Relaxed structures: Ca2SnGe2

The amount of Sb in Ca2SnGe2 was varied, by putting it in place of one Ge atom in cells of 20 and 10 atoms. In each cell the atoms and the lattice relaxed.

Ca2SnGe2 (P4/mbm), relaxed in rVV10 (VASP):
{"group": "P4/mbm", "cell": {"a": 7.568, "c": 4.472}, "sites": [["Ca", "4h", 0.177, 0.323, 0.5], ["Ge", "4g", 0.1195, 0.6195, 0], ["Sn", "2a", 0, 0, 0]]}

Ca2SnGe2 (P4/mbm), relaxed in rev-vdW-DF2 (CP2K):
{"group": "P4/mbm", "cell": {"a": 7.553, "c": 4.471}, "sites": [["Ca", "4h", 0.1777, 0.3223, 0.5], ["Ge", "4g", 0.1187, 0.6187, 0], ["Sn", "2a", 0, 0, 0]]}

Sb substituting for Ge in Ca2SnGe2 (P4/mbm), 12.5% Sb, relaxed in r2SCAN (VASP):
{"group": "Imm2", "cell": {"a": 8.915, "b": 10.697, "c": 10.598}, "sites": [["Ca", "4c", 0.247, 0, 0.9231], ["Ca", "4c", 0.2491, 0, 0.5739], ["Ca", "8e", 0.2492, 0.3187, 0.7528], ["Ge", "2a", 0, 0, 0.1287], ["Ge", "2a", 0, 0, 0.3634], ["Ge", "2b", 0, 0.5, 0.8825], ["Ge", "4d", 0, 0.1172, 0.7479], ["Ge", "4d", 0, 0.3825, 0.2488], ["Sb", "2b", 0, 0.5, 0.6319], ["Sn", "4d", 0, 0.2339, 0.4935], ["Sn", "4d", 0, 0.248, 0.004]]}

Sb substituting for Ge in Ca2SnGe2 (P4/mbm), 12.5% Sb, relaxed in PBEsol (Quantum ESPRESSO):
{"group": "Imm2", "cell": {"a": 8.818, "b": 10.589, "c": 10.48}, "sites": [["Ca", "4c", 0.2472, 0, 0.9223], ["Ca", "4c", 0.2481, 0, 0.5747], ["Ca", "8e", 0.2498, 0.3198, 0.7527], ["Ge", "2a", 0, 0, 0.1271], ["Ge", "2a", 0, 0, 0.365], ["Ge", "2b", 0, 0.5, 0.8844], ["Ge", "4d", 0, 0.119, 0.7485], ["Ge", "4d", 0, 0.3812, 0.2488], ["Sb", "2b", 0, 0.5, 0.6306], ["Sn", "4d", 0, 0.2362, 0.494], ["Sn", "4d", 0, 0.2475, 0.0028]]}

Sb substituting for Ge in Ca2SnGe2 (P4/mbm), 12.5% Sb, relaxed in rVV10 (VASP):
{"group": "Imm2", "cell": {"a": 8.923, "b": 10.908, "c": 10.801}, "sites": [["Ca", "4c", 0.2477, 0, 0.9217], ["Ca", "4c", 0.2483, 0, 0.5748], ["Ca", "8e", 0.2488, 0.3195, 0.7531], ["Ge", "2a", 0, 0, 0.1266], ["Ge", "2a", 0, 0, 0.3641], ["Ge", "2b", 0, 0.5, 0.8843], ["Ge", "4d", 0, 0.1188, 0.7483], ["Ge", "4d", 0, 0.3809, 0.2487], ["Sb", "2b", 0, 0.5, 0.6309], ["Sn", "4d", 0, 0.235, 0.4933], ["Sn", "4d", 0, 0.2471, 0.004]]}

Sb substituting for Ge in Ca2SnGe2 (P4/mbm), 12.5% Sb, relaxed in rev-vdW-DF2 (CP2K):
{"group": "Imm2", "cell": {"a": 8.921, "b": 10.882, "c": 10.785}, "sites": [["Ca", "4c", 0.248, 0, 0.9227], ["Ca", "4c", 0.2481, 0, 0.5742], ["Ca", "8e", 0.2485, 0.3193, 0.7528], ["Ge", "2a", 0, 0, 0.1275], ["Ge", "2a", 0, 0, 0.3634], ["Ge", "2b", 0, 0.5, 0.8841], ["Ge", "4d", 0, 0.118, 0.7485], ["Ge", "4d", 0, 0.3816, 0.2486], ["Sb", "2b", 0, 0.5, 0.6313], ["Sn", "4d", 0, 0.2351, 0.4932], ["Sn", "4d", 0, 0.2471, 0.004]]}

Sb substituting for Ge in Ca2SnGe2 (P4/mbm), 25% Sb, relaxed in r2SCAN (VASP):
10
Lattice="0 0 4.4747 7.6178 -0.0504 0 -0.0504 7.6178 0" pbc="T T T"
Sn 7.505 0.063 0
Ge 2.949 0.904 0
Ge 6.626 2.792 0
Sn 3.897 3.67 0
Sb 0.892 4.726 0
Ge 4.688 6.733 0
Ca 5.141 1.307 2.237
Ca 1.343 2.357 2.237
Ca 6.141 5.126 2.237
Ca 2.49 6.324 2.237

Sb substituting for Ge in Ca2SnGe2 (P4/mbm), 25% Sb, relaxed in PBEsol (Quantum ESPRESSO):
10
Lattice="0 0 4.4216 7.5343 -0.0535 0 -0.0535 7.5343 0" pbc="T T T"
Sn 7.459 0.048 0
Ge 2.894 0.892 0
Ge 6.54 2.746 0
Sn 3.842 3.665 0
Sb 0.888 4.682 0
Ge 4.633 6.634 0
Ca 5.076 1.282 2.211
Ca 1.323 2.343 2.211
Ca 6.083 5.063 2.211
Ca 2.462 6.256 2.211

Sb substituting for Ge in Ca2SnGe2 (P4/mbm), 25% Sb, relaxed in rVV10 (VASP):
10
Lattice="0 0 4.4748 7.7557 -0.0467 0 -0.0467 7.7557 0" pbc="T T T"
Sn 7.669 0.056 0
Ge 2.98 0.926 0
Ge 6.742 2.84 0
Sn 3.957 3.768 0
Sb 0.922 4.823 0
Ge 4.781 6.835 0
Ca 5.227 1.326 2.237
Ca 1.36 2.406 2.237
Ca 6.261 5.214 2.237
Ca 2.548 6.449 2.237

Sb substituting for Ge in Ca2SnGe2 (P4/mbm), 25% Sb, relaxed in rev-vdW-DF2 (CP2K):
10
Lattice="0 0 4.4741 7.7393 -0.0499 0 -0.0499 7.7393 0" pbc="T T T"
Sn 7.655 0.054 0
Ge 2.98 0.917 0
Ge 6.725 2.831 0
Sn 3.949 3.761 0
Sb 0.913 4.808 0
Ge 4.761 6.824 0
Ca 5.219 1.324 2.237
Ca 1.361 2.404 2.237
Ca 6.249 5.205 2.237
Ca 2.53 6.425 2.237
